Relaxed structures: Mo3Zn

In Mo3Zn, one Mo atom in 24 was replaced by V or W. All runs used one cell of 32 atoms, in which the atoms and the lattice relaxed.

V substituting for Mo in Mo3Zn (Pm-3n), 1 in 24, relaxed in r2SCAN:
{"group": "I-4m2", "cell": {"a": 9.859, "c": 9.816}, "sites": [["Mo", "2a", 0, 0, 0], ["Mo", "2b", 0, 0, 0.5], ["Mo", "2c", 0, 0.5, 0.25], ["Mo", "4e", 0, 0, 0.25], ["Mo", "4f", 0, 0.5, 0.5033], ["Mo", "16j", 0.1251, 0.2495, 0.1248], ["Mo", "16j", 0.1254, 0.2507, 0.6248], ["V", "2d", 0, 0.5, 0.75], ["Zn", "8i", 0, 0.2504, 0.375], ["Zn", "8i", 0, 0.2515, 0.8738]]}

V substituting for Mo in Mo3Zn (Pm-3n), 1 in 24, relaxed in PBEsol:
{"group": "I-4m2", "cell": {"a": 9.799, "c": 9.757}, "sites": [["Mo", "2a", 0, 0, 0], ["Mo", "2b", 0, 0, 0.5], ["Mo", "2c", 0, 0.5, 0.25], ["Mo", "4e", 0, 0, 0.2499], ["Mo", "4f", 0, 0.5, 0.5036], ["Mo", "16j", 0.1251, 0.2498, 0.1245], ["Mo", "16j", 0.1253, 0.2504, 0.625], ["V", "2d", 0, 0.5, 0.75], ["Zn", "8i", 0, 0.2505, 0.3749], ["Zn", "8i", 0, 0.2515, 0.8737]]}

W substituting for Mo in Mo3Zn (Pm-3n), 1 in 24, relaxed in r2SCAN:
{"group": "I-4m2", "cell": {"a": 9.856, "c": 9.872}, "sites": [["Mo", "2a", 0, 0, 0], ["Mo", "2b", 0, 0, 0.5], ["Mo", "2c", 0, 0.5, 0.25], ["Mo", "4e", 0, 0, 0.25], ["Mo", "4f", 0, 0.5, 0.0015], ["Mo", "16j", 0.1249, 0.2508, 0.6251], ["Mo", "16j", 0.1249, 0.2498, 0.1253], ["W", "2d", 0, 0.5, 0.75], ["Zn", "8i", 0, 0.2497, 0.3751], ["Zn", "8i", 0, 0.25, 0.8753]]}

W substituting for Mo in Mo3Zn (Pm-3n), 1 in 24, relaxed in PBEsol:
{"group": "I-4m2", "cell": {"a": 9.798, "c": 9.814}, "sites": [["Mo", "2a", 0, 0, 0], ["Mo", "2b", 0, 0, 0.5], ["Mo", "2c", 0, 0.5, 0.25], ["Mo", "4e", 0, 0, 0.25], ["Mo", "4f", 0, 0.5, 0.0016], ["Mo", "16j", 0.1249, 0.2505, 0.6253], ["Mo", "16j", 0.125, 0.25, 0.1251], ["W", "2d", 0, 0.5, 0.75], ["Zn", "8i", 0, 0.2497, 0.375], ["Zn", "8i", 0, 0.25, 0.8753]]}
